Relaxed structures: KInTi2O6

In KInTi2O6 at 4 GPa, every Ti atom was replaced by Sn or Hf. Each began in the structure of KInTi2O6, and the atoms and the lattice relaxed at 4 GPa within its symmetry.

KInSn2O6 (I-42m), at 4 GPa, relaxed in PBE (VASP):
{"group": "I-42m", "cell": {"a": 5.613, "c": 8.123}, "sites": [["In", "2a", 0, 0, 0], ["K", "2b", 0, 0, 0.5], ["O", "4c", 0, 0.5, 0], ["O", "8i", 0.1733, 0.1733, 0.7893], ["Sn", "4d", 0, 0.5, 0.25]]}

KInHf2O6 (I-42m), at 4 GPa, relaxed in PBE (VASP):
{"group": "I-42m", "cell": {"a": 5.602, "c": 8.199}, "sites": [["Hf", "4d", 0, 0.5, 0.25], ["In", "2a", 0, 0, 0], ["K", "2b", 0, 0, 0.5], ["O", "4c", 0, 0.5, 0], ["O", "8i", 0.1747, 0.1747, 0.7908]]}
